Relaxed structures: In8As7Sb

One point defect at a time was put into In8As7Sb: As vacancy (site 2 of 3); Sb-on-As antisite (site 2 of 3). The perfect cell has 32 atoms. Its lattice was held, and the atoms relaxed.

In8As7Sb (I-42m), relaxed in r2SCAN+D3(BJ):
{"group": "I-42m", "cell": {"a": 6.137, "c": 24.502}, "sites": [["As", "2b", 0, 0, 0.5], ["As", "4e", 0, 0, 0.2521], ["As", "8h", 0, 0.5, 0.1273], ["In", "8i", 0.2398, 0.2398, 0.5658], ["In", "8i", 0.2451, 0.2451, 0.8113], ["Sb", "2a", 0, 0, 0]]}

A neutral As vacancy (site 2 of 3) in In8As7Sb (I-42m), 32-atom cell, relaxed in r2SCAN:
{"group": "Amm2", "cell": {"a": 8.722, "b": 8.722, "c": 24.638}, "sites": [["As", "2a", 0, 0, 0.7524], ["As", "2a", 0, 0, 0.9998], ["As", "2b", 0.5, 0, 0.2536], ["As", "2b", 0.5, 0, 0.5031], ["As", "2b", 0.5, 0, 0.7481], ["As", "8f", 0.2453, 0.2456, 0.3708], ["As", "8f", 0.2471, 0.2457, 0.1292], ["In", "4c", 0.2338, 0, 0.9313], ["In", "4c", 0.2441, 0, 0.1947], ["In", "4c", 0.2442, 0, 0.6888], ["In", "4c", 0.2634, 0, 0.435], ["In", "4d", 0, 0.2233, 0.3039], ["In", "4d", 0, 0.24, 0.066], ["In", "4e", 0.5, 0.2443, 0.8122], ["In", "4e", 0.5, 0.2478, 0.5673], ["Sb", "2a", 0, 0, 0.5], ["Sb", "2b", 0.5, 0, 0.9965]]}

A neutral As vacancy (site 2 of 3) in In8As7Sb (I-42m), 32-atom cell, relaxed in PBEsol:
{"group": "Amm2", "cell": {"a": 8.692, "b": 8.692, "c": 24.525}, "sites": [["As", "2a", 0, 0, 0.7535], ["As", "2a", 0, 0, 0.9997], ["As", "2b", 0.5, 0, 0.2539], ["As", "2b", 0.5, 0, 0.504], ["As", "2b", 0.5, 0, 0.7479], ["As", "8f", 0.2447, 0.2447, 0.3706], ["As", "8f", 0.2466, 0.2456, 0.1294], ["In", "4c", 0.2321, 0, 0.9306], ["In", "4c", 0.243, 0, 0.6891], ["In", "4c", 0.2436, 0, 0.1949], ["In", "4c", 0.2644, 0, 0.4353], ["In", "4d", 0, 0.2184, 0.3033], ["In", "4d", 0, 0.24, 0.0659], ["In", "4e", 0.5, 0.2437, 0.8123], ["In", "4e", 0.5, 0.2498, 0.5675], ["Sb", "2a", 0, 0, 0.4999], ["Sb", "2b", 0.5, 0, 0.9954]]}

A neutral As vacancy (site 2 of 3) in In8As7Sb (I-42m), 32-atom cell, relaxed in r2SCAN+D3(BJ):
{"group": "Amm2", "cell": {"a": 8.679, "b": 8.679, "c": 24.502}, "sites": [["As", "2a", 0, 0, 0.7526], ["As", "2a", 0, 0, 0.9997], ["As", "2b", 0.5, 0, 0.2535], ["As", "2b", 0.5, 0, 0.5038], ["As", "2b", 0.5, 0, 0.7479], ["As", "8f", 0.2444, 0.2448, 0.3705], ["As", "8f", 0.2467, 0.2443, 0.1296], ["In", "4c", 0.2325, 0, 0.9306], ["In", "4c", 0.24, 0, 0.1962], ["In", "4c", 0.2439, 0, 0.6886], ["In", "4c", 0.2639, 0, 0.4352], ["In", "4d", 0, 0.2204, 0.3029], ["In", "4d", 0, 0.2398, 0.0661], ["In", "4e", 0.5, 0.2444, 0.8121], ["In", "4e", 0.5, 0.2495, 0.5676], ["Sb", "2a", 0, 0, 0.5001], ["Sb", "2b", 0.5, 0, 0.9956]]}

A neutral Sb-on-As antisite (site 2 of 3) in In8As7Sb (I-42m), 32-atom cell, relaxed in r2SCAN:
32
Lattice="-6.1674 -6.1674 0 6.1674 -6.1674 0 3.0837 -3.0837 12.3192" pbc="T T T"
Sb 3.084 -3.084 0.001
As 0 -6.167 0.058
In 1.5 -10.835 1.573
In -1.492 -7.659 1.637
In 4.668 -7.667 1.573
In 1.492 -4.676 1.637
As 0.03 -9.256 3.108
As 3.088 -6.198 3.108
As -3.088 -6.137 3.108
As -0.03 -3.079 3.108
In 1.575 -7.742 4.648
In 4.66 -4.66 4.571
In -1.575 -4.593 4.648
In 1.507 -1.507 4.571
As 0 -6.167 6.108
As 6.167 -6.167 6.115
As 3.084 -9.251 6.205
Sb 3.084 -3.084 6.22
In 1.515 -10.82 7.664
In 4.652 -7.683 7.664
In -1.445 -7.612 7.758
In 1.445 -4.723 7.758
As 3.076 -12.304 9.211
As 0.03 -9.258 9.211
As 6.137 -9.244 9.211
As 3.091 -6.198 9.211
In 4.53 -10.697 10.726
In 1.638 -7.805 10.726
In 7.771 -7.771 10.7
In 4.564 -4.564 10.7
Sb 0 -6.167 12.259
As 3.084 -3.084 12.311

A neutral Sb-on-As antisite (site 2 of 3) in In8As7Sb (I-42m), 32-atom cell, relaxed in PBEsol:
32
Lattice="-6.1463 -6.1463 0 6.1463 -6.1463 0 3.0731 -3.0731 12.2626" pbc="T T T"
As 0 -6.146 0.062
In 1.495 -10.797 1.565
In -1.488 -7.635 1.631
In 4.651 -7.641 1.565
In 1.488 -4.658 1.631
As 0.03 -9.224 3.093
As 3.078 -6.176 3.093
As -3.078 -6.116 3.093
As -0.03 -3.069 3.093
In 1.571 -7.718 4.626
In -1.571 -4.575 4.626
In 4.642 -4.642 4.55
In 1.505 -1.505 4.55
As 0 -6.146 6.073
As 6.146 -6.146 6.083
As 3.073 -9.219 6.181
Sb 3.073 -3.073 6.199
In 1.508 -10.784 7.628
In 4.638 -7.654 7.628
In -1.436 -7.582 7.724
In 1.436 -4.711 7.724
As 3.066 -12.262 9.169
As 0.03 -9.227 9.169
As 6.116 -9.212 9.169
As 3.081 -6.177 9.169
In 7.746 -7.746 10.65
In 4.546 -4.546 10.65
In 4.511 -10.658 10.677
In 1.635 -7.781 10.677
Sb 0 -6.146 12.198
Sb 6.146 -6.146 12.26
As 3.073 -3.073 12.256

A neutral Sb-on-As antisite (site 2 of 3) in In8As7Sb (I-42m), 32-atom cell, relaxed in r2SCAN+D3(BJ):
32
Lattice="-6.1373 -6.1373 0 6.1373 -6.1373 0 3.0686 -3.0686 12.2509" pbc="T T T"
Sb 3.069 -3.069 0
As 0 -6.137 0.062
In 1.493 -10.782 1.563
In -1.485 -7.622 1.631
In 4.644 -7.63 1.563
In 1.485 -4.652 1.631
As 0.031 -9.211 3.091
As 3.073 -6.168 3.091
As -3.073 -6.106 3.091
As -0.031 -3.064 3.091
In 4.636 -4.636 4.545
In 1.501 -1.501 4.545
In 1.568 -7.706 4.622
In -1.568 -4.569 4.622
As 0 -6.137 6.069
As 6.137 -6.137 6.078
As 3.069 -9.206 6.174
Sb 3.069 -3.069 6.19
In 1.506 -10.768 7.62
In 4.631 -7.643 7.62
In -1.435 -7.572 7.716
In 1.435 -4.702 7.716
As 3.061 -12.243 9.16
As 0.031 -9.214 9.16
As 6.106 -9.198 9.16
As 3.076 -6.168 9.16
In 7.734 -7.734 10.639
In 4.541 -4.541 10.639
In 4.505 -10.642 10.667
In 1.632 -7.77 10.667
Sb 0 -6.137 12.187
As 3.069 -3.069 12.243
